Relaxed structures: In3GaP4

Hydrostatic pressure was applied to In3GaP4. The atoms and the lattice relaxed at each pressure.

In3GaP4 (R-3m), unstable to distortion according to a learned potential, relaxed in r2SCAN (VASP):
{"group": "R-3m", "cell": {"a": 3.819, "c": 37.498}, "sites": [["Ga", "3b", 0, 0, 0.5], ["In", "3a", 0, 0, 0], ["In", "6c", 0, 0, 0.2476], ["P", "6c", 0, 0, 0.1297], ["P", "6c", 0, 0, 0.3762]]}

In3GaP4 (R-3m), unstable to distortion according to a learned potential, relaxed in PBEsol (VASP):
{"group": "R-3m", "cell": {"a": 3.795, "c": 37.242}, "sites": [["Ga", "3b", 0, 0, 0.5], ["In", "3a", 0, 0, 0], ["In", "6c", 0, 0, 0.2474], ["P", "6c", 0, 0, 0.13], ["P", "6c", 0, 0, 0.3762]]}

In3GaP4 (R-3m), at 1.5 GPa, relaxed in r2SCAN (VASP):
{"group": "R-3m", "cell": {"a": 3.798, "c": 37.29}, "sites": [["Ga", "3b", 0, 0, 0.5], ["In", "3a", 0, 0, 0], ["In", "6c", 0, 0, 0.2476], ["P", "6c", 0, 0, 0.1297], ["P", "6c", 0, 0, 0.3762]]}

In3GaP4 (R-3m), at 1.5 GPa, relaxed in PBEsol (VASP):
{"group": "R-3m", "cell": {"a": 3.774, "c": 37.039}, "sites": [["Ga", "3b", 0, 0, 0.5], ["In", "3a", 0, 0, 0], ["In", "6c", 0, 0, 0.2474], ["P", "6c", 0, 0, 0.13], ["P", "6c", 0, 0, 0.3763]]}

In3GaP4 (R-3m), at 3 GPa, relaxed in r2SCAN (VASP):
{"group": "R-3m", "cell": {"a": 3.779, "c": 37.094}, "sites": [["Ga", "3b", 0, 0, 0.5], ["In", "3a", 0, 0, 0], ["In", "6c", 0, 0, 0.2475], ["P", "6c", 0, 0, 0.1297], ["P", "6c", 0, 0, 0.3762]]}

In3GaP4 (R-3m), at 3 GPa, relaxed in PBEsol (VASP):
{"group": "R-3m", "cell": {"a": 3.755, "c": 36.851}, "sites": [["Ga", "3b", 0, 0, 0.5], ["In", "3a", 0, 0, 0], ["In", "6c", 0, 0, 0.2474], ["P", "6c", 0, 0, 0.13], ["P", "6c", 0, 0, 0.3763]]}

In3GaP4 (R-3m), at 6 GPa, relaxed in r2SCAN (VASP):
{"group": "R-3m", "cell": {"a": 3.744, "c": 36.76}, "sites": [["Ga", "3b", 0, 0, 0.5], ["In", "3a", 0, 0, 0], ["In", "6c", 0, 0, 0.2475], ["P", "6c", 0, 0, 0.1298], ["P", "6c", 0, 0, 0.3762]]}

In3GaP4 (R-3m), at 6 GPa, relaxed in PBEsol (VASP):
{"group": "R-3m", "cell": {"a": 3.72, "c": 36.511}, "sites": [["Ga", "3b", 0, 0, 0.5], ["In", "3a", 0, 0, 0], ["In", "6c", 0, 0, 0.2473], ["P", "6c", 0, 0, 0.1301], ["P", "6c", 0, 0, 0.3763]]}
